W4B3 (C2/m)

The starting structure is a calculated one from the Alexandria database (agm003289467).

We optimised the atoms and lattice with plane-wave r2SCAN in our DFT code, keeping the symmetry. For comparison we relaxed it with PBEsol (our DFT code) and the machine-learned potential PET-OMat-S.

Computing times, on virtual CPUs of a shared AMD EPYC server
Method | k-points | One run
r2SCAN (our DFT code) | 13×8×7 | 1.8 min on 1 CPU
r2SCAN (VASP) | 13×8×7 | not given
PBEsol (our DFT code) | 13×8×7 | 72 s on 1 CPU
MS0 (VASP) | 13×8×7 | not given
r2SCAN+SOC (our DFT code) | 13×8×7 | 92 s on 4 CPUs
HSE06 (our DFT code) | 12×8×7 | 82 s on 6 CPUs
PET-OMat-S | n/a | under 1 s on 1 CPU
One run is the wall time to compute the 7-atom cell from scratch, at fixed geometry with those k-points, plus any analysis of its bands, orbitals and charges, which differs between methods.

The density of states is a broadened average over interpolated bands, and can be 20% or more from the value at the Fermi level itself.

Formation energy (eV/atom): r2SCAN gives −0.225, PBEsol gives −0.267, PET-OMat-S gives −0.235
Volume per atom (Å³): r2SCAN gives 11.50, PBEsol gives 11.40, PET-OMat-S gives 11.67
Bulk modulus (GPa): PBEsol gives 332, PET-OMat-S gives 315
Density of states at E_F (states/eV per atom): r2SCAN gives 0.43, PBEsol gives 0.44
Shear modulus (GPa): PBEsol gives 159, PET-OMat-S gives 141
Debye temperature from elasticity (K): PBEsol gives 466, PET-OMat-S gives 441
Highest phonon at Γ (cm⁻¹): PBEsol gives 773, PET-OMat-S gives 739

It has no band gap in r2SCAN, and the states at the Fermi level are mainly W d. It has none in HSE06 either.

At 0 K, PBEsol finds no imaginary vibration at the zone centre.

data_W4B3
_symmetry_space_group_name_H-M 'C2/m'
_symmetry_Int_Tables_number 12
_cell_length_a 11.335
_cell_length_b 3.087
_cell_length_c 4.686
_cell_angle_alpha 90
_cell_angle_beta 100.92
_cell_angle_gamma 90
loop_
_atom_site_label
_atom_site_fract_x
_atom_site_fract_y
_atom_site_fract_z
B1 0 0 0
B2 0.2347 0 0.3937
W1 0.1624 0 0.8285
W2 0.5758 0 0.2991